Cubic NiPd3Zn4As4 from first principles

NiPd3Zn4As4 was modelled from NiZnAs (F-43m) by replacing 75% of the Ni by Pd in an ordered pattern.

How was it computed?
We optimised the atoms and lattice with plane-wave r2SCAN in our DFT code, keeping the symmetry. For comparison we relaxed it with the hybrid HSE06 (our DFT code) and PBEsol (our DFT code).

Computing times, on virtual CPUs of a shared AMD EPYC server
Method | k-points | One run
r2SCAN (our DFT code) | 6×6×6 | 81 s on 1 CPU
PBEsol (our DFT code) | 6×6×6 | 55 s on 1 CPU
LAK (VASP) | 6×6×6 | not given
HSEsol (our DFT code) | 6×6×6 | 2 min on 8 CPUs
HSE06 (our DFT code) | 6×6×6 | 98 s on 8 CPUs
PBEsol+DMFT (w2dynamics) | 8×8×8 | not given
One run is the wall time to compute the 12-atom cell from scratch, at fixed geometry with those k-points, plus any analysis of its bands, orbitals and charges, which differs between methods. DMFT's k-points and times are for primitive cells, which can have fewer atoms, and one run covers its bands and all the iterations of its loop.

The properties listed below are for a state with no moment on Ni. HSE06 tends to make a metal's bands too wide and its moments too large, so a GGA is often nearer to measurement. The density of states is a broadened average over interpolated bands, and can be 20% or more from the value at the Fermi level itself.

What does the calculation predict?
Formation energy (eV/atom): r2SCAN gives −0.304, HSE06 gives −0.381, PBEsol gives −0.285
Volume per atom (Å³): r2SCAN gives 16.75, HSE06 gives 16.80, PBEsol gives 16.49
Bulk modulus (GPa): HSE06 gives 114, PBEsol gives 121
Density of states within 0.4 eV of E_F (states/eV per atom): r2SCAN gives 0.31, HSE06 gives 0.26, PBEsol gives 0.32

It has no band gap in r2SCAN. It has none in HSEsol or HSE06 either. Dynamical mean-field theory (PBEsol+DMFT in w2dynamics; U = 8.5 eV and J = 0.93 eV on Ni d; a static U of 2 eV on As p) describes the paramagnet at 600 K. Such results depend on U and J, and some true Mott insulators stay metals. The paramagnet is a Fermi liquid. It has a mass enhancement of 1.0 and no large unscreened d moment.

What is known of its stability?
At 0 K, r2SCAN finds no imaginary vibration at the zone centre.

Where are the atoms?
The crystal is cubic (P-43m). Its primitive cell in POSCAR format:
NiPd3Zn4As4
1.0
0 0 5.8583
0 -5.8583 0
5.8583 0 0
Pd Ni Zn As
3 1 4 4
Direct
0 0 0
0 0.5 0.5
0.5 0 0.5
0.5 0.5 0
0.7415 0.2585 0.7585
0.7415 0.7415 0.2415
0.2585 0.2585 0.2415
0.2585 0.7415 0.7585
0.2642 0.7358 0.2358
0.2642 0.2642 0.7642
0.7358 0.7358 0.7642
0.7358 0.2642 0.2358